Computed properties of Co3Au5 (P4mm)

Co3Au5 was modelled from Ni3Au5 (Pmm2; itself made from Au by substitution) by replacing Ni by Co.

Method
The geometry is from PBE (VASP, 450 eV cutoff) under symmetry constraints. Single-point runs followed with r2SCAN (VASP). Values from the machine-learned potential PET-OMat-S follow a separate relaxation.

Computing times, on virtual CPUs of a shared server
Method | k-points | One run
PBE (VASP) | 12×12×3 | 2.6 min on 6 CPUs
r2SCAN (VASP) | 12×12×3 | 11 min on 16 CPUs
PET-OMat-S | n/a | under 1 s on 1 CPU
One run is the wall time to compute the 8-atom cell from scratch, at fixed geometry with those k-points, plus any analysis of its bands, orbitals and charges, which differs between methods.

Bulk Co3Au5 was computed with parallel spins. At its relaxed geometry under PBE, the lower of two antiparallel starts ends within 15 meV per magnetic atom, so the true order is left open.

Structure
{"space_group": "P4mm (No. 99)", "abc_angstrom": [2.841, 2.841, 15.313], "angles": [90, 90, 90], "sites": [["Co", "1a", 0, 0, 0.976], ["Co", "1a", 0, 0, 0.5062], ["Co", "1b", 0.5, 0.5, 0.8926], ["Au", "1a", 0, 0, 0.2431], ["Au", "1b", 0.5, 0.5, 0.6249], ["Au", "1a", 0, 0, 0.7701], ["Au", "1b", 0.5, 0.5, 0.099], ["Au", "1b", 0.5, 0.5, 0.388]]}

Stability
At 0 K, PET-OMat-S finds it unstable, with imaginary vibration in a supercell of 32 atoms (down to 37i cm⁻¹). In PBE it is unstable against its elements.

Properties
Property | Method and value
Formation energy (eV/atom) | PBE gives 0.132, PET-OMat-S gives 0.126
Spin moment per atom (μB) | PBE gives 0.66, r2SCAN gives 0.74
Volume per atom (Å³) | PBE gives 15.45, PET-OMat-S gives 15.43
Bulk modulus (GPa) | PET-OMat-S gives 142

It has no band gap in PBE, and the states at the Fermi level are mainly Co d. Local-orbital PBE in the program CP2K has no result, as it didn't converge within the allowed steps.